Relaxed structures: KLaCrO4

In KLaCrO4, the spins of the Cr atoms were started parallel, alternating in sign from one plane of Cr to the next, or absent. Indices refer to the conventional cell of the ordered crystal (Cmmm). On the tetragonal axes of the simpler crystal in which K and La aren't told apart, (001) is of the type {110}. The atoms, the lattice and the sizes of the moments relaxed in each state.

KLaCrO4 (Cmmm), spins ferromagnetic, relaxed in PBE (VASP):
{"group": "Cmmm", "cell": {"a": 5.469, "b": 12.576, "c": 5.472}, "sites": [["Cr", "2a", 0, 0, 0], ["Cr", "2c", 0, 0.5, 0.5], ["K", "4j", 0, 0.1459, 0.5], ["La", "4i", 0, 0.3575, 0], ["O", "4i", 0, 0.1653, 0], ["O", "4j", 0, 0.3545, 0.5], ["O", "8o", 0.235, 0.5, 0.2329]]}

KLaCrO4 (Cmmm), spins alternating (001) planes, relaxed in PBE (VASP):
{"group": "Cmmm", "cell": {"a": 5.45, "b": 12.564, "c": 5.504}, "sites": [["Cr", "2a", 0, 0, 0], ["Cr", "2c", 0, 0.5, 0.5], ["K", "4j", 0, 0.1456, 0.5], ["La", "4i", 0, 0.3578, 0], ["O", "4i", 0, 0.1671, 0], ["O", "4j", 0, 0.3559, 0.5], ["O", "8o", 0.2373, 0.5, 0.2343]]}

KLaCrO4 (Cmmm), no spin, relaxed in PBE (VASP):
{"group": "Cmmm", "cell": {"a": 5.342, "b": 12.878, "c": 5.323}, "sites": [["Cr", "2a", 0, 0, 0], ["Cr", "2c", 0, 0.5, 0.5], ["K", "4j", 0, 0.1492, 0.5], ["La", "4i", 0, 0.3548, 0], ["O", "4i", 0, 0.1669, 0], ["O", "4j", 0, 0.3524, 0.5], ["O", "8o", 0.2439, 0.5, 0.2395]]}
